Computed properties of Cs2Tl3I2Br3 (C2/m)

Cs2Tl3I2Br3 was derived from Cs2Tl3I5 (C2/m) by replacing 60% of the I by Br in an ordered pattern.

VASP relaxed the cell in HSE06, with PBE PAW potentials (Br, I_GW, Cs_sv, Tl_d), a 450 eV cutoff, Gaussian smearing of 0.02 eV, 25% exact exchange screened at 0.2 1/Å, and energies, forces and stresses corrected to twice the k-points along each axis by r2SCAN's change. A copy was also relaxed with r2SCAN (VASP) and the machine-learned potential PET-MAD-S 1.6+D3(BJ).

Computing times, on virtual CPUs of a shared Intel Xeon server
Method | k-points | One run
HSE06 (VASP) | 3×3×3 | not given
r2SCAN (VASP) | 5×5×5 | not given
TASK (GPAW) | 5×5×5 | 9.2 min on 6 CPUs
PET-MAD-S 1.6+D3(BJ) | n/a | under 1 s on 1 CPU
One run is the wall time to compute the 10-atom cell from scratch, at fixed geometry with those k-points, plus any analysis of its bands, orbitals and charges, which differs between methods. Semilocal runs correct the energies, forces and stresses of HSE06 (VASP) for a coarse k-mesh, and a single run's time leaves them out.

Spin-orbit coupling is left out of the properties listed below, though the crystal holds I and Tl. The formation energy's elemental references include the Br2 molecule and the I2 molecule. The HSE06 k-mesh is coarse, which can put its gap about 0.1 eV off.

The crystal is monoclinic (C2/m). Its primitive cell in fractional coordinates:
a, b, c = 4.957, 9.375, 10.779 Å; α, β, γ = 78.65°, 103.29°, 105.33°
Br 0.5 0.5 0.5
Br 0.5943 0.2686 0.92
Br 0.4057 0.7314 0.08
I 0.7931 0.8929 0.6933
I 0.2069 0.1071 0.3067
Cs 0.8385 0.4471 0.2299
Cs 0.1615 0.5529 0.7701
Tl 0 0 0
Tl 0.6059 0.8451 0.3668
Tl 0.3941 0.1549 0.6332

At 0 K, PET-MAD-S 1.6+D3(BJ) finds almost no stiffness against one strain. Its HSE06 energy of mixing from Cs2Tl3I5 and Cs2Tl3Br5 in the C2/m structure is +8 meV/atom.

Method | Band gap (eV) | Formation energy (eV/atom) | Volume per atom (Å³) | Harmonic-mean electron mass (m_e)
HSE06 | 3.53 | −1.276 | 46.52 | n/a
r2SCAN | 2.96 | −1.379 | 44.96 | 0.888
PET-MAD-S 1.6+D3(BJ) | n/a | −1.440 | 43.17 | n/a

In HSE06 the gap is indirect. TASK in the program GPAW disagrees on the band gap, giving 4.49 eV.